Relaxed structures: TaMo2

Superlattices of TaMo2 and TaCo2 were built with (001) interfaces. Each has n planes of Mo and then n of Co, and n was varied. Each stands free: its atoms and lattice relaxed, so the two kinds of layer share one in-plane lattice. The two pure crystals are given unstrained, in the same structure.

TaMo2 (Fd-3m), relaxed in PBEsol:
{"group": "Fd-3m", "origin": 2, "cell": {"a": 7.362}, "sites": [["Mo", "16d", 0, 0, 0.5], ["Ta", "8a", 0.125, 0.125, 0.125]]}

TaCoMo (Imma), 1 + 1 superlattice, relaxed in r2SCAN:
{"group": "Imma", "cell": {"a": 4.949, "b": 5.008, "c": 7.081}, "sites": [["Co", "4a", 0, 0, 0], ["Mo", "4c", 0.25, 0.25, 0.25], ["Ta", "4e", 0, 0.25, 0.6248]]}

TaCoMo (P-4m2), 2 + 2 superlattice, relaxed in r2SCAN:
{"group": "P-4m2", "cell": {"a": 4.994, "c": 7.078}, "sites": [["Co", "4j", 0, 0.2417, 0.1227], ["Mo", "4k", 0.2474, 0.5, 0.3618], ["Ta", "1b", 0.5, 0.5, 0], ["Ta", "1d", 0, 0, 0.5], ["Ta", "2g", 0, 0.5, 0.7761]]}
